Relaxed structures: Ba2MnO3

Films of Ba2MnO3 with (001) faces were cut to different thicknesses. Each has the bulk's composition, and bare surfaces. The in-plane lattice was held at the bulk's, and all atoms relaxed.

The (001) surface of Ba2MnO3 (C2/c), 6.3 Å film, spin-polarized, not the ground state, relaxed in PBE:
12
Lattice="6.5042 0.0009 0 -2.7206 5.2897 0 0 0 18.4281" pbc="T T F"
O 3.542 2.906 6.763
Ba 2.38 5.1 7.12
O 0.429 3.806 7.929
Ba 1.864 1.561 7.99
Mn -1.478 3.162 7.967
O 4.59 1.445 9.214
O -2.285 4.598 9.214
Ba 0.378 4.45 10.438
Mn -0.263 0.8 10.461
O 1.37 1.977 10.499
Ba 3.557 2.812 11.308
O 2.448 5.032 11.665

The (001) surface of Ba2MnO3 (C2/c), 12.7 Å film, spin-polarized, not the ground state, relaxed in PBE:
24
Lattice="6.5042 0.0009 0 -2.7206 5.2897 0 0 0 24.7687" pbc="T T F"
O 3.53 2.925 6.716
Ba 2.328 5.095 7.044
Mn -1.48 3.213 7.881
O 0.424 3.761 7.96
Ba 1.932 1.607 8.123
O -2.33 4.689 9.085
O 4.489 1.454 9.183
Mn -0.392 0.859 10.257
Ba 0.353 4.48 10.519
O 1.266 1.948 10.745
Ba 3.681 2.913 11.417
O 5.204 0.063 11.89
O -0.839 4.097 12.879
Ba 0.684 1.247 13.352
O 3.1 2.212 14.024
Ba 1.292 4.969 14.25
Mn 4.757 3.301 14.512
O -0.124 2.705 15.586
O 3.974 4.76 15.684
Ba 2.433 2.553 16.646
O 3.942 0.399 16.809
Mn 5.846 0.946 16.887
Ba -0.683 4.355 17.725
O 0.835 1.235 18.053

The (001) surface of Ba2MnO3 (C2/c), 19.0 Å film, spin-polarized, not the ground state, relaxed in PBE:
36
Lattice="6.5042 0.0009 0 -2.7206 5.2897 0 0 0 31.1094" pbc="T T F"
O 3.525 2.916 6.719
Ba 2.322 5.088 7.045
Mn -1.486 3.206 7.883
O 0.416 3.756 7.953
Ba 1.921 1.598 8.118
O -2.34 4.676 9.091
O 4.487 1.442 9.186
Mn -0.395 0.848 10.264
Ba 0.363 4.486 10.519
O 1.268 1.941 10.73
Ba 3.685 2.914 11.404
O 5.203 0.055 11.906
O -0.823 4.101 12.854
Ba 0.704 1.282 13.329
O 3.137 2.191 14.044
Ba 1.282 4.978 14.302
Mn 4.736 3.337 14.466
O -0.096 2.781 15.555
O 3.909 4.841 15.555
Mn 5.888 1.099 16.644
Ba 2.492 2.624 16.808
O 4.025 0.464 17.066
Ba -0.85 4.304 17.78
O 0.555 1.422 18.256
O 3.489 3.388 19.203
Ba 4.932 0.49 19.705
O 0.014 4.379 20.38
Ba 1.558 2.163 20.59
Mn -1.842 3.662 20.845
O 4.201 1.998 21.923
O -2.581 5.143 22.019
Ba 0.115 5.11 22.992
Mn -0.558 1.404 23.226
O 0.995 2.63 23.156
Ba 3.187 3.406 24.065
O 4.84 0.358 24.39
